Orthorhombic LiYCr2O6 from first principles

The starting structure is that of NaYTi2O6 (Pmn21), with Ti replaced by Cr, and Na replaced by Li.

VASP relaxed the atoms and the lattice in PBE+U, with PBE PAW potentials (Li_sv, O, Cr_pv, Y_sv), a 520 eV cutoff, Gaussian smearing of 0.05 eV, U = 3.7 eV on Cr d and 3×4×5 k-points along the computed cell's own vectors. r2SCAN was run once at that geometry, with no U, from the same starting spins. Its potential for Cr has the 3p shell in the core. The spins are collinear and spin–orbit coupling is left out, so no moment has an orbital part. An atom's moment is the part within a sphere round it, so the atoms' moments needn't add up to the cell's. In a test, such moments on V to Ni lay typically 0.2 to 0.4 μB from measured ordered moments. In a test, a search of spin orders like the one below ended with antiparallel spins for three in four known antiferromagnets, and with parallel ones for seven in eight ferromagnets.

Computing times, on virtual CPUs of a shared Intel Xeon server
Method | k-points | Work | Runs | Total CPU time
PBE+U (VASP) | 3×4×5 | 1 cell of 20 atoms, relaxed | 6 | 94 min
r2SCAN (VASP) | 3×4×5 | 1 cell of 20 atoms, fixed geometry | 1 | 28 min
A total includes any relaxation, mostly from another method's geometry, and further runs for band edges, spin states, other properties or references, whose cells and meshes can differ.

The PBE+U formation energy is against the pure elements, each relaxed by the same method but with no U on Cr. It includes the fitted corrections of Wang et al. (2021) that the Materials Project uses: −0.687 eV for each O and −1.999 eV for each Cr. In a test on known compounds, such values lay typically 0.05 eV per atom from measured enthalpies, and over 0.18 in one case of ten. It doesn't show whether the crystal is stable against other compounds.

Property | Method and value
Net spin moment of the 20-atom cell | PBE+U gives 8.00 μB, r2SCAN gives 8.00 μB
Formation energy | PBE+U gives −2.546 eV/atom
Volume | PBE+U gives 10.38 Å³ per atom

In PBE+U the state given has parallel spins, and a gap at the computed k-points. Its spins started with sizes of 4 μB on Cr. The crystal was first relaxed from a start with parallel spins, and two other patterns of signs were then tried at that geometry. The first state is the one given. The nearest other had antiparallel spins that cancel, and lay 20 meV per atom of Cr above it. An order that wasn't tried may lie lower. The relaxation kept the symmetry of the atoms and their starting spins. Any distortions of under 0.02 Å were then averaged out.

The crystal is orthorhombic (Pmn21). Its 20-atom cell in fractional coordinates:
a, b, c = 7.401, 5.443, 5.154 Å; α, β, γ = 90°, 90°, 90°
Li 0.5 0.7474 0.4979
Li 0 0.2526 0.9979
O 0.5 0.7757 0.8924
O 0.5 0.2864 0.6001
O 0 0.7136 0.1001
O 0 0.2243 0.3924
O 0.3033 0.4417 0.1981
O 0.6982 0.943 0.3004
O 0.8018 0.057 0.8004
O 0.1967 0.5583 0.6981
O 0.1982 0.057 0.8004
O 0.8033 0.5583 0.6981
O 0.6967 0.4417 0.1981
O 0.3018 0.943 0.3004
Cr 0.2501 0.2629 0.4991
Cr 0.7501 0.7371 0.9991
Cr 0.7499 0.2629 0.4991
Cr 0.2499 0.7371 0.9991
Y 0.5 0.1771 0.0144
Y 0 0.8229 0.5144

Spin moments in μB, in the same order of atoms:
PBE+U: 0.00 0.00 −0.06 −0.05 −0.05 −0.06 −0.10 −0.05 −0.05 −0.10 −0.05 −0.10 −0.10 −0.05 2.19 2.19 2.19 2.19 0.01 0.01
r2SCAN: 0.00 0.00 −0.04 −0.02 −0.02 −0.04 −0.12 −0.03 −0.03 −0.12 −0.03 −0.12 −0.12 −0.03 2.14 2.14 2.14 2.14 0.02 0.02